NbTi3O8 (Pmm2)

The starting structure is that of TiO2 (Pnma), with 1/4 of the Ti replaced by Nb in one ordered arrangement.

Structure relaxed by PBEsol in the program VASP. Relaxed separately: the machine-learned potential MACE-MPA-0.

Computing times, on virtual CPUs of a shared server
Method | k-points | One run
PBEsol (VASP) | 6×9×4 | 3.7 min on 6 CPUs
MACE-MPA-0 | n/a | under 1 s on 1 CPU
One run is the wall time to compute the 12-atom cell from scratch, at fixed geometry with those k-points, plus any analysis of its bands, orbitals and charges, which differs between methods.

The density of states is a broadened average over interpolated bands, and can be 20% or more from the value at the Fermi level itself. The orbitals' densities at the program's own Fermi level add up to more than the PBEsol density of states. Two such values in three are over 10% too low, and some by half. The k-mesh alone can make changes of about 3% in the density of states, so its trend here is hardly resolved.

Method | Formation energy (eV/atom) | Volume per atom (Å³) | Bulk modulus (GPa) | Density of states within 0.4 eV of E_F (states/eV per atom)
PBEsol | −2.966 | 17.31 | n/a | 0.32
MACE-MPA-0 | −3.052 | 18.09 | 98 | n/a

It has no band gap in PBEsol, and the states at the Fermi level are mainly Ti d and Nb d. The tight-binding model GFN1-xTB has no result, as it relaxes the parent to another structure.

At 0 K, MACE-MPA-0 finds no imaginary vibration in a supercell of 48 atoms.

The crystal is orthorhombic (Pmm2). Its primitive cell in POSCAR format:
NbTi3O8
1.0
6.0568 0 0
0 3.8446 0
0 0 8.9208
O Ti Nb
8 3 1
Direct
0.5 0.5 0.9128
0.7469 0 0.7442
0.2513 0.5 0.2566
0.5 0 0.0827
0 0.5 0.5892
0.2531 0 0.7442
0.7487 0.5 0.2566
0 0 0.4144
0.5 0 0.8546
0 0 0.6333
0 0.5 0.3748
0.5 0.5 0.1367